Relaxed structures: Al4C3

One point defect at a time was put into strained Al4C3: C vacancy (5-fold site); C vacancy (6-fold site); Al interstitial. The perfect cell has 49 atoms. Its lattice was held, and the atoms relaxed.

A neutral C vacancy (5-fold site) in Al4C3 (R-3m), under +1.5% of biaxial strain in the (0001) plane, 49-atom cell, relaxed in PBEsol (VASP):
{"group": "R3", "cell": {"a": 8.966, "c": 24.888}, "sites": [["Al", "3a", 0, 0, 0.0212], ["Al", "3a", 0, 0, 0.2723], ["Al", "3a", 0, 0, 0.4367], ["Al", "3a", 0, 0, 0.8489], ["Al", "9b", 0.0462, 0.815, 0.9414], ["Al", "9b", 0.0489, 0.8107, 0.6801], ["Al", "9b", 0.0505, 0.8086, 0.1038], ["Al", "9b", 0.0522, 0.8093, 0.5154], ["Al", "9b", 0.1415, 0.4236, 0.8483], ["Al", "9b", 0.1429, 0.4298, 0.013], ["Al", "9b", 0.1443, 0.4267, 0.2727], ["Al", "9b", 0.1444, 0.4282, 0.436], ["C", "3a", 0, 0, 0.1418], ["C", "3a", 0, 0, 0.3588], ["C", "9b", 0.0483, 0.808, 0.8075], ["C", "9b", 0.0486, 0.8093, 0.0258], ["C", "9b", 0.053, 0.8099, 0.5931], ["C", "9b", 0.1414, 0.4287, 0.1428], ["C", "9b", 0.1426, 0.4245, 0.9261], ["C", "9b", 0.1437, 0.4283, 0.3586]]}

A neutral C vacancy (6-fold site) in Al4C3 (R-3m), under +1.5% of biaxial strain in the (0001) plane, 49-atom cell, spin-polarized, relaxed in PBEsol (VASP):
{"group": "R-3", "cell": {"a": 8.966, "c": 24.888}, "sites": [["Al", "6c", 0, 0, 0.1288], ["Al", "6c", 0, 0, 0.2935], ["Al", "18f", 0.0473, 0.8097, 0.7963], ["Al", "18f", 0.0481, 0.8097, 0.5367], ["Al", "18f", 0.0489, 0.8124, 0.3735], ["Al", "18f", 0.0511, 0.8022, 0.9621], ["C", "6c", 0, 0, 0.2158], ["C", "18f", 0.0407, 0.8098, 0.6667], ["C", "18f", 0.0478, 0.8095, 0.4507], ["C", "18f", 0.0482, 0.8096, 0.8842]]}

A neutral Al interstitial in Al4C3 (R-3m), under +1.5% of biaxial strain in the (0001) plane, 49-atom cell, relaxed in PBEsol (VASP):
{"group": "R3", "cell": {"a": 8.966, "c": 24.888}, "sites": [["Al", "3a", 0, 0, 0.0082], ["Al", "3a", 0, 0, 0.1285], ["Al", "3a", 0, 0, 0.2966], ["Al", "3a", 0, 0, 0.5602], ["Al", "3a", 0, 0, 0.7246], ["Al", "9b", 0.0411, 0.8027, 0.8013], ["Al", "9b", 0.0472, 0.811, 0.3901], ["Al", "9b", 0.0516, 0.7899, 0.9604], ["Al", "9b", 0.0568, 0.8184, 0.2202], ["Al", "9b", 0.1289, 0.4159, 0.7283], ["Al", "9b", 0.1371, 0.4302, 0.2987], ["Al", "9b", 0.1447, 0.4315, 0.5554], ["Al", "9b", 0.1499, 0.438, 0.1355], ["C", "3a", 0, 0, 0.2082], ["C", "3a", 0, 0, 0.4289], ["C", "3a", 0, 0, 0.6465], ["C", "9b", 0.0481, 0.8063, 0.8793], ["C", "9b", 0.0545, 0.7995, 0.099], ["C", "9b", 0.06, 0.8216, 0.3118], ["C", "9b", 0.1399, 0.4326, 0.2133], ["C", "9b", 0.1446, 0.4303, 0.4309], ["C", "9b", 0.152, 0.4399, 0.6475]]}
